Computed properties of CaZrPt4 (F-43m)

This crystal was modelled from BaZrPt4 (F-43m; itself made from PrAl2 by substitution) by replacing Ba by Ca.

Method
We optimised the atoms and lattice with plane-wave PBEsol in GPAW, keeping the symmetry. We then ran rSCAN (VASP) on the result. For comparison we relaxed it with the machine-learned potential PET-OMat-S.

Computing times, on virtual CPUs of a shared server
Method | k-points | One run
PBEsol (GPAW) | 8×8×8 | 1.9 min on 2 CPUs
rSCAN (VASP) | 8×8×8 | not given
PET-OMat-S | n/a | under 1 s on 1 CPU
One run is the wall time to compute the 6-atom cell from scratch, at fixed geometry with those k-points, plus any analysis of its bands, orbitals and charges, which differs between methods.

A machine-learned potential finds that this structure, once disturbed, distorts and gains at least 7 meV per atom. The density of states is a broadened average over interpolated bands, and can be 20% or more from the value at the Fermi level itself.

Structure
The crystal is cubic (F-43m). Its primitive cell in JSON:
{"lattice_angstrom": [[0.0, 3.7553, 3.7553], [3.7553, 0.0, 3.7553], [3.7553, 3.7553, 0.0]], "species": ["Zr", "Ca", "Pt", "Pt", "Pt", "Pt"], "fractional": [[0.75, 0.75, 0.75], [0.0, 0.0, 0.0], [0.3748, 0.8756, 0.3748], [0.3748, 0.3748, 0.8756], [0.8756, 0.3748, 0.3748], [0.3748, 0.3748, 0.3748]]}

Properties
Formation energy (eV/atom): PBEsol gives −0.796, PET-OMat-S gives −0.833
Volume per atom (Å³): PBEsol gives 17.65, PET-OMat-S gives 18.24
Bulk modulus (GPa): PET-OMat-S gives 167
Density of states at E_F (states/eV per atom): PBEsol gives 0.55, rSCAN gives 0.48

It has no band gap in PBEsol.

Stability
At 0 K, PET-OMat-S finds it unstable, with imaginary vibration in a supercell of 48 atoms (down to 26i cm⁻¹).